B3AlP2As2 (Cm)

B3AlP2As2 was built from Ga3AlP2As2 (Cm; itself made from GaP by substitution) by replacing Ga by B.

The geometry is from PBEsol (VASP, 520 eV cutoff) under symmetry constraints. Single-point runs followed with SCAN (VASP). Values from the machine-learned potential PET-OMat-S follow a separate relaxation.

Computing times, on virtual CPUs of a shared server
Method | k-points | One run
PBEsol (VASP) | 6×6×4 | 92 s on 1 CPU
SCAN (VASP) | 6×6×4 | 5 min on 1 CPU
PET-OMat-S | n/a | under 1 s on 1 CPU
One run is the wall time to compute the 8-atom cell from scratch, at fixed geometry with those k-points, plus any analysis of its bands, orbitals and charges, which differs between methods.

The formation energy's elemental references include orthorhombic P.

data_B3AlP2As2
_symmetry_space_group_name_H-M 'Cm'
_symmetry_Int_Tables_number 8
_cell_length_a 11.418
_cell_length_b 3.402
_cell_length_c 6.086
_cell_angle_alpha 90
_cell_angle_beta 99.49
_cell_angle_gamma 90
loop_
_atom_site_label
_atom_site_fract_x
_atom_site_fract_y
_atom_site_fract_z
Al1 0.5008 0 0.4896
P1 0.8201 0 0.9426
P2 0.5647 0 0.1561
B1 0.9978 0 0.0099
B2 0.2603 0 0.773
B3 0.7398 0 0.2225
As1 0.2893 0 0.4244
As2 0.0772 0 0.7319

Al has 3 As at 2.32 to 2.38 and 1 P at 2.27 Å.

Property | PBEsol | PET-OMat-S | SCAN
Band gap (eV) | 0.00 | n/a | 0.11
Formation energy (eV/atom) | −0.090 | −0.092 | n/a
Volume per atom (Å³) | 14.57 | 14.94 | n/a
Bulk modulus (GPa) | 119 | 114 | n/a
Highest TO phonon at Γ (cm⁻¹) | 726 | 709 | n/a

It has no band gap in PBEsol.

At 0 K, PBEsol finds no imaginary vibration at the zone centre.